Relaxed structures: MnBiS2Br

In MnBiS2Br, one Mn atom in 6 (next to 4 Br and 2 S) was replaced by Cd or In. All runs used one cell of 30 atoms, in which the atoms and the lattice relaxed.

MnBiS2Br (C2/m), spin-polarized, not the ground state, relaxed in r2SCAN+rVV10:
{"group": "C2/m", "cell": {"a": 12.599, "b": 3.919, "c": 9.437, "beta": 91.42}, "sites": [["Bi", "4i", 0.2156, 0.5, 0.8007], ["Br", "4i", 0.1363, 0.5, 0.4351], ["Mn", "2a", 0, 0, 0], ["Mn", "2c", 0, 0, 0.5], ["S", "4i", 0.0716, 0, 0.754], ["S", "4i", 0.1373, 0.5, 0.0541]]}

MnBiS2Br (C2/m), spin-polarized, not the ground state, relaxed in r2SCAN0:
{"group": "C2/m", "cell": {"a": 12.757, "b": 3.93, "c": 9.592, "beta": 91.42}, "sites": [["Bi", "4i", 0.2115, 0.5, 0.8047], ["Br", "4i", 0.1342, 0.5, 0.4347], ["Mn", "2a", 0, 0, 0], ["Mn", "2c", 0, 0, 0.5], ["S", "4i", 0.074, 0, 0.7554], ["S", "4i", 0.1383, 0.5, 0.0514]]}

Cd substituting for Mn (next to 4 Br and 2 S) in MnBiS2Br (C2/m), 1 in 6, spin-polarized, not the ground state, relaxed in r2SCAN:
{"group": "C2/m", "cell": {"a": 12.743, "b": 11.857, "c": 9.576, "beta": 91.31}, "sites": [["Bi", "4i", 0.2126, 0.5, 0.8032], ["Bi", "8j", 0.2148, 0.1678, 0.8051], ["Br", "4i", 0.135, 0.5, 0.4364], ["Br", "8j", 0.1371, 0.1734, 0.4332], ["Cd", "2c", 0, 0, 0.5], ["Mn", "2a", 0, 0, 0], ["Mn", "4g", 0, 0.3333, 0], ["Mn", "4h", 0, 0.3346, 0.5], ["S", "4i", 0.0743, 0, 0.7602], ["S", "4i", 0.1371, 0.5, 0.0532], ["S", "8j", 0.0726, 0.3336, 0.7558], ["S", "8j", 0.1369, 0.1673, 0.0537]]}

Cd substituting for Mn (next to 4 Br and 2 S) in MnBiS2Br (C2/m), 1 in 6, spin-polarized, not the ground state, relaxed in PBEsol:
{"group": "C2/m", "cell": {"a": 12.486, "b": 11.721, "c": 9.319, "beta": 91.36}, "sites": [["Bi", "4i", 0.2171, 0.5, 0.7986], ["Bi", "8j", 0.2195, 0.1681, 0.8004], ["Br", "4i", 0.1373, 0.5, 0.4371], ["Br", "8j", 0.1397, 0.1747, 0.4335], ["Cd", "2c", 0, 0, 0.5], ["Mn", "2a", 0, 0, 0], ["Mn", "4g", 0, 0.3332, 0], ["Mn", "4h", 0, 0.3347, 0.5], ["S", "4i", 0.0729, 0, 0.7606], ["S", "4i", 0.1357, 0.5, 0.0553], ["S", "8j", 0.0705, 0.3337, 0.7545], ["S", "8j", 0.1354, 0.1671, 0.0555]]}

Cd substituting for Mn (next to 4 Br and 2 S) in MnBiS2Br (C2/m), 1 in 6, spin-polarized, not the ground state, relaxed in r2SCAN+rVV10:
{"group": "C2/m", "cell": {"a": 12.612, "b": 11.807, "c": 9.479, "beta": 91.18}, "sites": [["Bi", "4i", 0.215, 0.5, 0.8008], ["Bi", "8j", 0.217, 0.1678, 0.8027], ["Br", "4i", 0.1368, 0.5, 0.4356], ["Br", "8j", 0.1389, 0.1732, 0.4324], ["Cd", "2c", 0, 0, 0.5], ["Mn", "2a", 0, 0, 0], ["Mn", "4g", 0, 0.3333, 0], ["Mn", "4h", 0, 0.3346, 0.5], ["S", "4i", 0.0741, 0, 0.7591], ["S", "4i", 0.1372, 0.5, 0.0537], ["S", "8j", 0.0724, 0.3336, 0.7545], ["S", "8j", 0.137, 0.1672, 0.0542]]}

Cd substituting for Mn (next to 4 Br and 2 S) in MnBiS2Br (C2/m), 1 in 6, spin-polarized, not the ground state, relaxed in HSE06:
{"group": "C2/m", "cell": {"a": 12.805, "b": 11.853, "c": 9.634, "beta": 91.34}, "sites": [["Bi", "4i", 0.2113, 0.5, 0.8055], ["Bi", "8j", 0.2134, 0.1678, 0.807], ["Br", "4i", 0.1341, 0.5, 0.4362], ["Br", "8j", 0.1361, 0.173, 0.4329], ["Cd", "2c", 0, 0, 0.5], ["Mn", "2a", 0, 0, 0], ["Mn", "4g", 0, 0.3332, 0], ["Mn", "4h", 0, 0.3346, 0.5], ["S", "4i", 0.0761, 0, 0.7601], ["S", "4i", 0.1381, 0.5, 0.0522], ["S", "8j", 0.0745, 0.3336, 0.7568], ["S", "8j", 0.138, 0.1672, 0.0524]]}

Cd substituting for Mn (next to 4 Br and 2 S) in MnBiS2Br (C2/m), 1 in 6, spin-polarized, not the ground state, relaxed in r2SCAN0:
{"group": "C2/m", "cell": {"a": 12.768, "b": 11.83, "c": 9.628, "beta": 91.18}, "sites": [["Bi", "4i", 0.211, 0.5, 0.8049], ["Bi", "8j", 0.2127, 0.1677, 0.8063], ["Br", "4i", 0.1345, 0.5, 0.4349], ["Br", "8j", 0.1364, 0.1722, 0.4322], ["Cd", "2c", 0, 0, 0.5], ["Mn", "2a", 0, 0, 0], ["Mn", "4g", 0, 0.3335, 0], ["Mn", "4h", 0, 0.3345, 0.5], ["S", "4i", 0.0761, 0, 0.7588], ["S", "4i", 0.1381, 0.5, 0.0511], ["S", "8j", 0.0747, 0.3335, 0.7559], ["S", "8j", 0.1381, 0.1671, 0.0515]]}

In substituting for Mn (next to 4 Br and 2 S) in MnBiS2Br (C2/m), 1 in 6, spin-polarized, not the ground state, relaxed in r2SCAN:
{"group": "C2/m", "cell": {"a": 12.719, "b": 11.908, "c": 9.651, "beta": 90.82}, "sites": [["Bi", "4i", 0.2121, 0.5, 0.8036], ["Bi", "8j", 0.2169, 0.1687, 0.8082], ["Br", "4i", 0.1358, 0.5, 0.4366], ["Br", "8j", 0.1375, 0.1795, 0.429], ["In", "2c", 0, 0, 0.5], ["Mn", "2a", 0, 0, 0], ["Mn", "4g", 0, 0.333, 0], ["Mn", "4h", 0, 0.3365, 0.5], ["S", "4i", 0.0762, 0, 0.7658], ["S", "4i", 0.1366, 0.5, 0.0525], ["S", "8j", 0.074, 0.334, 0.7563], ["S", "8j", 0.136, 0.1686, 0.0541]]}

In substituting for Mn (next to 4 Br and 2 S) in MnBiS2Br (C2/m), 1 in 6, spin-polarized, not the ground state, relaxed in PBEsol:
{"group": "C2/m", "cell": {"a": 12.442, "b": 11.771, "c": 9.375, "beta": 91.14}, "sites": [["Bi", "4i", 0.2168, 0.5, 0.7996], ["Bi", "8j", 0.2215, 0.169, 0.8028], ["Br", "4i", 0.1388, 0.5, 0.4377], ["Br", "8j", 0.1391, 0.1792, 0.4307], ["In", "2c", 0, 0, 0.5], ["Mn", "2a", 0, 0, 0], ["Mn", "4g", 0, 0.3329, 0], ["Mn", "4h", 0, 0.3372, 0.5], ["S", "4i", 0.0735, 0, 0.7674], ["S", "4i", 0.1353, 0.5, 0.0551], ["S", "8j", 0.0714, 0.3341, 0.7548], ["S", "8j", 0.1346, 0.1678, 0.0553]]}

In substituting for Mn (next to 4 Br and 2 S) in MnBiS2Br (C2/m), 1 in 6, spin-polarized, not the ground state, relaxed in r2SCAN+rVV10:
{"group": "C2/m", "cell": {"a": 12.587, "b": 11.856, "c": 9.546, "beta": 90.79}, "sites": [["Bi", "4i", 0.2145, 0.5, 0.8015], ["Bi", "8j", 0.219, 0.1687, 0.8054], ["Br", "4i", 0.1379, 0.5, 0.4359], ["Br", "8j", 0.1392, 0.1786, 0.4287], ["In", "2c", 0, 0, 0.5], ["Mn", "2a", 0, 0, 0], ["Mn", "4g", 0, 0.3333, 0], ["Mn", "4h", 0, 0.3366, 0.5], ["S", "4i", 0.0756, 0, 0.7648], ["S", "4i", 0.1367, 0.5, 0.0533], ["S", "8j", 0.0734, 0.334, 0.7549], ["S", "8j", 0.1364, 0.1684, 0.0546]]}
